Trigonal B5PAs4 from first principles

The starting structure is that of BAs (F-43m), with 1/5 of the As replaced by P in one ordered arrangement.

The geometry is from r2SCAN (VASP, 520 eV cutoff) under symmetry constraints. Single-point runs followed with G0W0@r2SCAN (VASP). Values from PBEsol (VASP) follow a separate relaxation.

Computing times, on virtual CPUs of a shared AMD EPYC server
Method | k-points | One run
r2SCAN (VASP) | 11×11×11 | 2.8 min on 4 CPUs
PBEsol (VASP) | 11×11×11 | 2.4 min on 2 CPUs
r2SCAN-L (VASP) | 11×11×11 | 2 min on 4 CPUs
SCAN (VASP) | 11×11×11 | 3.7 min on 6 CPUs
DD-RSH-CAM (VASP) | 6×6×6 | 17 min on 16 CPUs
HSE06 (VASP) | 5×5×5 | 5.8 min on 16 CPUs
G0W0@r2SCAN (VASP) | 4×4×4 | 12 min on 16 CPUs
evGW0@PBEsol (VASP) | 3×3×3 | 5.8 min on 12 CPUs
One run is the wall time to compute the 10-atom cell from scratch, at fixed geometry with those k-points, plus any analysis of its bands, orbitals and charges, which differs between methods. One run of DD-RSH-CAM (VASP) leaves out the run for its permittivity. Semilocal runs correct the energies, forces and stresses of HSE06 (VASP) for a coarse k-mesh, and a single run's time leaves them out.

The G0W0@r2SCAN k-mesh misses a band edge, which was reached by a step of 0.18 eV along the r2SCAN bands. The formation energy's elemental references include orthorhombic P.

The crystal is trigonal (R3m). Its primitive cell in extended XYZ format, in Å:
10
Lattice="-1.6747 2.9007 0 1.6747 2.9007 0 -1.6747 -0.9669 -13.6756" pbc="T T T"
B -1.675 2.901 -1.972
B 0 3.868 -4.75
B 0 1.934 -7.52
B -1.675 2.901 -10.29
B -1.675 0.967 -13.073
P -1.675 2.901 -0.019
As 0 3.868 -2.681
As 0 1.934 -5.449
As -1.675 2.901 -8.218
As -1.675 0.967 -10.988

Property | Method and value
Band gap (eV) | r2SCAN gives 1.29, G0W0@r2SCAN gives 1.81, PBEsol gives 0.99
Formation energy (eV/atom) | r2SCAN gives −0.172, PBEsol gives −0.096
Volume per atom (Å³) | r2SCAN gives 13.29, PBEsol gives 13.21
Harmonic-mean electron mass (m_e) | r2SCAN gives 0.299, PBEsol gives 0.304
Harmonic-mean hole mass (m_e) | r2SCAN gives 0.23, PBEsol gives 0.24

In r2SCAN the gap is indirect; the valence edge is mainly B p and As p. The self-consistent evGW0@PBEsol in the program VASP gives a band gap of 1.67 eV.

At 0 K, the machine-learned potential SevenNet-l3i5 finds no imaginary vibration in a supercell of 40 atoms.